Relaxed structures: LiTlSSe

In LiTlSSe, a fraction x of the Tl atoms was replaced by Sc. Every composition used one cell of 8 atoms with 2 of these sites, and the atoms and the lattice relaxed.

LiTlSSe (Cc), relaxed in PBEsol:
{"group": "Cc", "cell": {"a": 8.248, "b": 8.247, "c": 7.143, "beta": 124.77}, "sites": [["Li", "4a", 0.4998, 0.3588, 0.5007], ["S", "4a", 0.3545, 0.1303, 0.2493], ["Se", "4a", 0.3746, 0.3898, 0.7501], ["Tl", "4a", 0.4837, 0.1232, 0.9994]]}

LiTlSSe (Cc), relaxed in r2SCAN:
{"group": "Cc", "cell": {"a": 8.321, "b": 8.32, "c": 7.192, "beta": 124.98}, "sites": [["Li", "4a", 0.4996, 0.3603, 0.5005], ["S", "4a", 0.3559, 0.13, 0.2495], ["Se", "4a", 0.3735, 0.3876, 0.7499], ["Tl", "4a", 0.4836, 0.1226, 0.9995]]}

LiTlSSe (Cc), relaxed in r2SCANh:
{"group": "Cc", "cell": {"a": 8.304, "b": 8.303, "c": 7.165, "beta": 125.04}, "sites": [["Li", "4a", 0.4996, 0.3605, 0.5005], ["S", "4a", 0.3567, 0.1293, 0.2496], ["Se", "4a", 0.3727, 0.3868, 0.7499], ["Tl", "4a", 0.4836, 0.1225, 0.9995]]}

Li2ScTlS2Se2 (P1), relaxed in PBEsol:
8
Lattice="4.1248 -4.1274 -0.0198 4.1193 4.1219 -0.022 -4.093 0.0012 5.7726" pbc="T T T"
Tl 4.234 1.018 -0.02
S 4.22 -1.076 1.451
Se 0.085 -0.934 1.51
Sc 2.249 -0.982 2.87
Li 2.079 2.961 2.861
Se 2.089 -3.14 4.23
S 2.226 1.001 4.273
Li 0.038 -2.99 5.751

Li2ScTlS2Se2 (P1), relaxed in r2SCAN:
8
Lattice="4.1573 -4.1589 -0.0191 4.1543 4.1558 -0.0198 -4.1241 0.001 5.8196" pbc="T T T"
Tl 4.272 1.021 -0.019
S 4.247 -1.079 1.465
Se 0.092 -0.958 1.513
Sc 2.262 -0.987 2.894
Li 2.1 3 2.888
Se -2.039 1.008 4.297
S 2.238 1.009 4.308
Li 0.039 -3.02 5.8

Li2ScTlS2Se2 (P1), relaxed in r2SCANh:
8
Lattice="4.1507 -4.1523 -0.0184 4.1481 4.1497 -0.0185 -4.1165 0.0012 5.8044" pbc="T T T"
Li 4.156 -3.016 -0.019
Tl 4.266 1.019 -0.018
S 4.241 -1.071 1.459
Se 0.092 -0.963 1.504
Sc 2.258 -0.986 2.887
Li 2.098 2.997 2.881
Se -2.028 1.007 4.291
S 2.229 1.007 4.302

LiScSSe (Cc), relaxed in PBEsol:
{"group": "Cc", "cell": {"a": 8.192, "b": 8.193, "c": 7.021, "beta": 125.41}, "sites": [["Li", "4a", 0.2508, 0.3862, 0.5001], ["S", "4a", 0.1324, 0.3719, 0.7497], ["Sc", "4a", 0.2682, 0.1321, 0.9996], ["Se", "4a", 0.1356, 0.1252, 0.2501]]}

LiScSSe (Cc), relaxed in r2SCAN:
{"group": "Cc", "cell": {"a": 8.261, "b": 8.261, "c": 7.096, "beta": 125.45}, "sites": [["Li", "4a", 0.251, 0.3854, 0.5001], ["S", "4a", 0.1317, 0.3712, 0.7498], ["Sc", "4a", 0.2678, 0.132, 0.9997], ["Se", "4a", 0.1364, 0.1243, 0.25]]}

LiScSSe (Cc), relaxed in r2SCANh:
{"group": "Cc", "cell": {"a": 8.252, "b": 8.253, "c": 7.09, "beta": 125.44}, "sites": [["Li", "4a", 0.2511, 0.3853, 0.5], ["S", "4a", 0.1317, 0.3711, 0.7498], ["Sc", "4a", 0.2678, 0.132, 0.9997], ["Se", "4a", 0.1363, 0.1243, 0.25]]}
